Relaxed structures: SrSiO3

In SrSiO3, one O atom in 24 was replaced by H, S or Se. All runs used one cell of 40 atoms, in which the atoms and the lattice relaxed.

SrSiO3 (Pm-3m), relaxed in r2SCAN+D3(BJ):
{"group": "Pm-3m", "cell": {"a": 3.646}, "sites": [["O", "3c", 0, 0.5, 0.5], ["Si", "1b", 0.5, 0.5, 0.5], ["Sr", "1a", 0, 0, 0]]}

H substituting for O in SrSiO3 (Pm-3m), 1 in 24, spin-polarized, relaxed in r2SCAN:
{"group": "P4mm", "cell": {"a": 7.334, "c": 7.4}, "sites": [["H", "1b", 0.5, 0.5, 0.9469], ["O", "1a", 0, 0, 0.0011], ["O", "1a", 0, 0, 0.5025], ["O", "1b", 0.5, 0.5, 0.5015], ["O", "2c", 0, 0.5, 0.5033], ["O", "2c", 0, 0.5, 0], ["O", "4e", 0, 0.2482, 0.2505], ["O", "4e", 0, 0.2489, 0.7529], ["O", "4f", 0.2439, 0.5, 0.2542], ["O", "4f", 0.2478, 0.5, 0.7484], ["Si", "1a", 0, 0, 0.2486], ["Si", "1a", 0, 0, 0.7545], ["Si", "1b", 0.5, 0.5, 0.2686], ["Si", "1b", 0.5, 0.5, 0.7383], ["Si", "2c", 0, 0.5, 0.253], ["Si", "2c", 0, 0.5, 0.7506], ["Sr", "4d", 0.2456, 0.2456, 0.502], ["Sr", "4d", 0.2517, 0.2517, 0.0019]]}

H substituting for O in SrSiO3 (Pm-3m), 1 in 24, spin-polarized, relaxed in PBEsol:
{"group": "P4mm", "cell": {"a": 7.331, "c": 7.369}, "sites": [["H", "1b", 0.5, 0.5, 0.9574], ["O", "1a", 0, 0, 0.0007], ["O", "1a", 0, 0, 0.5023], ["O", "1b", 0.5, 0.5, 0.5018], ["O", "2c", 0, 0.5, 0.5031], ["O", "2c", 0, 0.5, 0], ["O", "4e", 0, 0.2483, 0.2506], ["O", "4e", 0, 0.249, 0.7524], ["O", "4f", 0.2449, 0.5, 0.2522], ["O", "4f", 0.2481, 0.5, 0.7497], ["Si", "1a", 0, 0, 0.2492], ["Si", "1a", 0, 0, 0.7534], ["Si", "1b", 0.5, 0.5, 0.2664], ["Si", "1b", 0.5, 0.5, 0.7404], ["Si", "2c", 0, 0.5, 0.2519], ["Si", "2c", 0, 0.5, 0.7508], ["Sr", "4d", 0.2462, 0.2462, 0.5017], ["Sr", "4d", 0.2509, 0.2509, 0.0015]]}

H substituting for O in SrSiO3 (Pm-3m), 1 in 24, spin-polarized, relaxed in r2SCAN+D3(BJ):
{"group": "P4mm", "cell": {"a": 7.309, "c": 7.372}, "sites": [["H", "1b", 0.5, 0.5, 0.9479], ["O", "1a", 0, 0, 0.0011], ["O", "1a", 0, 0, 0.5027], ["O", "1b", 0.5, 0.5, 0.5015], ["O", "2c", 0, 0.5, 0.0003], ["O", "2c", 0, 0.5, 0.5033], ["O", "4e", 0, 0.2482, 0.2506], ["O", "4e", 0, 0.249, 0.7529], ["O", "4f", 0.2441, 0.5, 0.2541], ["O", "4f", 0.2478, 0.5, 0.7485], ["Si", "1a", 0, 0, 0.2487], ["Si", "1a", 0, 0, 0.7543], ["Si", "1b", 0.5, 0.5, 0.2679], ["Si", "1b", 0.5, 0.5, 0.7386], ["Si", "2c", 0, 0.5, 0.2529], ["Si", "2c", 0, 0.5, 0.7502], ["Sr", "4d", 0.2458, 0.2458, 0.5019], ["Sr", "4d", 0.2519, 0.2519, 0.0019]]}

H substituting for O in SrSiO3 (Pm-3m), 1 in 24, spin-polarized, relaxed in HSE06:
{"group": "P4mm", "cell": {"a": 7.316, "c": 7.383}, "sites": [["H", "1b", 0.5, 0.5, 0.9473], ["O", "1a", 0, 0, 0.0011], ["O", "1a", 0, 0, 0.5025], ["O", "1b", 0.5, 0.5, 0.5015], ["O", "2c", 0, 0.5, 0.5034], ["O", "2c", 0, 0.5, 0.9998], ["O", "4e", 0, 0.2482, 0.2505], ["O", "4e", 0, 0.2489, 0.7529], ["O", "4f", 0.2436, 0.5, 0.2541], ["O", "4f", 0.2478, 0.5, 0.7484], ["Si", "1a", 0, 0, 0.2488], ["Si", "1a", 0, 0, 0.7545], ["Si", "1b", 0.5, 0.5, 0.2685], ["Si", "1b", 0.5, 0.5, 0.7381], ["Si", "2c", 0, 0.5, 0.2532], ["Si", "2c", 0, 0.5, 0.7506], ["Sr", "4d", 0.2455, 0.2455, 0.502], ["Sr", "4d", 0.2516, 0.2516, 0.0019]]}

S substituting for O in SrSiO3 (Pm-3m), 1 in 24, relaxed in r2SCAN:
{"group": "P4mm", "cell": {"a": 7.26, "c": 8.079}, "sites": [["O", "1a", 0, 0, 0.4934], ["O", "1b", 0.5, 0.5, 0.0521], ["O", "1b", 0.5, 0.5, 0.4852], ["O", "2c", 0, 0.5, 0.5106], ["O", "2c", 0, 0.5, 0.9507], ["O", "4e", 0, 0.2474, 0.725], ["O", "4e", 0, 0.2565, 0.2715], ["O", "4f", 0.2404, 0.5, 0.2638], ["O", "4f", 0.2614, 0.5, 0.7349], ["S", "1a", 0, 0, 0.0057], ["Si", "1a", 0, 0, 0.2774], ["Si", "1a", 0, 0, 0.7175], ["Si", "1b", 0.5, 0.5, 0.2597], ["Si", "1b", 0.5, 0.5, 0.7011], ["Si", "2c", 0, 0.5, 0.2974], ["Si", "2c", 0, 0.5, 0.743], ["Sr", "4d", 0.2491, 0.2491, 0.5019], ["Sr", "4d", 0.2641, 0.2641, 0.9965]]}

S substituting for O in SrSiO3 (Pm-3m), 1 in 24, relaxed in PBEsol:
{"group": "P4mm", "cell": {"a": 7.253, "c": 8.001}, "sites": [["O", "1a", 0, 0, 0.494], ["O", "1b", 0.5, 0.5, 0.0461], ["O", "1b", 0.5, 0.5, 0.4857], ["O", "2c", 0, 0.5, 0.51], ["O", "2c", 0, 0.5, 0.9562], ["O", "4e", 0, 0.2482, 0.726], ["O", "4e", 0, 0.2561, 0.2699], ["O", "4f", 0.2414, 0.5, 0.2616], ["O", "4f", 0.2606, 0.5, 0.737], ["S", "1a", 0, 0, 0.004], ["Si", "1a", 0, 0, 0.2765], ["Si", "1a", 0, 0, 0.7191], ["Si", "1b", 0.5, 0.5, 0.2576], ["Si", "1b", 0.5, 0.5, 0.705], ["Si", "2c", 0, 0.5, 0.2934], ["Si", "2c", 0, 0.5, 0.7445], ["Sr", "4d", 0.2495, 0.2495, 0.5019], ["Sr", "4d", 0.2635, 0.2635, 0.997]]}

S substituting for O in SrSiO3 (Pm-3m), 1 in 24, relaxed in r2SCAN+D3(BJ):
{"group": "P4mm", "cell": {"a": 7.239, "c": 8.018}, "sites": [["O", "1a", 0, 0, 0.4937], ["O", "1b", 0.5, 0.5, 0.0493], ["O", "1b", 0.5, 0.5, 0.4856], ["O", "2c", 0, 0.5, 0.51], ["O", "2c", 0, 0.5, 0.9535], ["O", "4e", 0, 0.2479, 0.7257], ["O", "4e", 0, 0.2564, 0.2703], ["O", "4f", 0.2409, 0.5, 0.2627], ["O", "4f", 0.261, 0.5, 0.736], ["S", "1a", 0, 0, 0.0047], ["Si", "1a", 0, 0, 0.2766], ["Si", "1a", 0, 0, 0.7183], ["Si", "1b", 0.5, 0.5, 0.2586], ["Si", "1b", 0.5, 0.5, 0.703], ["Si", "2c", 0, 0.5, 0.2954], ["Si", "2c", 0, 0.5, 0.744], ["Sr", "4d", 0.2494, 0.2494, 0.5019], ["Sr", "4d", 0.2638, 0.2638, 0.997]]}

S substituting for O in SrSiO3 (Pm-3m), 1 in 24, relaxed in HSE06:
{"group": "P4mm", "cell": {"a": 7.238, "c": 8.094}, "sites": [["O", "1a", 0, 0, 0.4935], ["O", "1b", 0.5, 0.5, 0.0534], ["O", "1b", 0.5, 0.5, 0.485], ["O", "2c", 0, 0.5, 0.5109], ["O", "2c", 0, 0.5, 0.9491], ["O", "4e", 0, 0.2471, 0.7247], ["O", "4e", 0, 0.2564, 0.2725], ["O", "4f", 0.2402, 0.5, 0.2646], ["O", "4f", 0.2615, 0.5, 0.7341], ["S", "1a", 0, 0, 0.0066], ["Si", "1a", 0, 0, 0.2781], ["Si", "1a", 0, 0, 0.7165], ["Si", "1b", 0.5, 0.5, 0.2604], ["Si", "1b", 0.5, 0.5, 0.6998], ["Si", "2c", 0, 0.5, 0.2985], ["Si", "2c", 0, 0.5, 0.7422], ["Sr", "4d", 0.249, 0.249, 0.502], ["Sr", "4d", 0.2642, 0.2642, 0.9959]]}

Se substituting for O in SrSiO3 (Pm-3m), 1 in 24, relaxed in r2SCAN:
40
Lattice="8.2206 0.0065 0.0065 0.0059 7.2715 0.0001 0.0059 0.0001 7.2715" pbc="T T T"
Sr 4.144 0.009 0.003
O 5.939 1.823 0.016
Sr 4.132 3.639 0.005
O 2.199 5.463 0.071
O 5.939 0.022 1.818
Se 0.068 1.818 1.812
Si 2.354 1.812 1.806
O 4.082 1.824 1.818
Si 5.858 1.827 1.821
O 5.932 3.622 1.817
O 2.299 3.694 1.816
Si 6.091 5.448 1.84
Si 2.497 5.463 1.818
O 4.22 5.459 1.819
O 7.768 5.453 1.82
O 2.316 7.23 1.816
Sr 4.132 0.01 3.633
O 5.932 1.823 3.617
Sr 4.121 3.637 3.632
O 2.19 5.464 3.559
O 2.299 1.822 3.689
O 6.034 5.451 3.72
Sr 8.218 3.777 3.772
Sr 8.163 7.147 3.772
Si 6.091 1.846 5.442
O 7.768 1.826 5.447
O 6.034 3.725 5.446
Si 5.738 5.455 5.45
O 6.04 7.179 5.446
O 2.199 0.076 5.458
Si 2.497 1.823 5.457
O 4.22 1.825 5.454
O 2.19 3.564 5.458
O 0.489 5.465 5.459
Si 2.166 5.48 5.475
O 3.998 5.456 5.451
Sr 8.163 3.777 7.141
Sr 8.113 7.148 7.142
O 2.316 1.821 7.225
O 6.04 5.451 7.173
